Relaxed structures from a DFT study of 3C-SiC (F-43m) with As on 3.12% of the Si sites (1.5×10²¹ cm⁻³); periodic array of neutral dopants, at the undoped r2SCAN lattice

They can include metastable forms, forms that only their symmetry keeps from distorting, and reference structures, such as a clean host or a free molecule. Many lattices were held, and may come from another functional.

A doped cell (1 As, 32 C and 31 Si atoms), relaxed in r2SCAN on the undoped crystal's lattice:
64
Lattice="8.7134 0 0 0 8.7134 0 0 0 8.7134" pbc="T T T"
Si 6.514 2.198 0.01
Si 2.195 6.517 0.011
C 1.112 1.115 1.112
C 5.443 1.091 1.088
C 3.267 3.27 1.089
C 7.622 3.27 1.087
C 1.087 5.446 1.088
C 5.442 5.445 1.089
C 3.266 7.625 1.088
C 7.597 7.6 1.112
Si 6.514 0.014 2.195
Si 4.354 2.183 2.179
Si 8.699 2.198 2.195
Si 2.179 4.357 2.179
Si 6.53 4.358 2.179
Si 0.01 6.517 2.196
Si 4.355 6.533 2.18
Si 2.195 8.702 2.196
C 3.267 1.093 3.267
C 7.622 1.091 3.267
C 1.089 3.27 3.267
C 5.443 3.269 3.266
C 3.266 5.447 3.266
C 7.619 5.445 3.267
C 1.087 7.625 3.267
C 5.442 7.623 3.268
Si 4.354 0.001 4.355
Si 8.711 0.001 4.355
Si 2.179 2.183 4.355
Si 6.53 2.183 4.354
Si 4.354 4.358 4.355
Si 8.711 4.358 4.355
Si 2.179 6.533 4.355
Si 6.53 6.533 4.355
C 1.087 1.091 5.443
C 5.442 1.093 5.442
C 3.266 3.269 5.444
C 7.62 3.27 5.442
C 1.089 5.445 5.442
C 5.443 5.447 5.444
C 3.267 7.624 5.442
C 7.622 7.625 5.443
Si 2.195 0.014 6.515
Si 0.01 2.198 6.514
Si 4.354 2.182 6.53
Si 2.179 4.358 6.53
Si 6.53 4.358 6.53
Si 4.355 6.533 6.53
Si 8.699 6.518 6.515
Si 6.514 8.702 6.514
C 3.266 1.091 7.622
C 7.597 1.115 7.597
C 1.087 3.27 7.622
C 5.442 3.27 7.62
C 3.267 5.446 7.62
C 7.622 5.446 7.622
C 1.112 7.601 7.598
C 5.443 7.625 7.622
Si 4.355 0.001 8.712
As 8.712 0.001 8.712
Si 2.195 2.199 8.699
Si 4.354 4.358 8.711
Si 8.711 4.358 8.711
Si 6.514 6.518 8.699
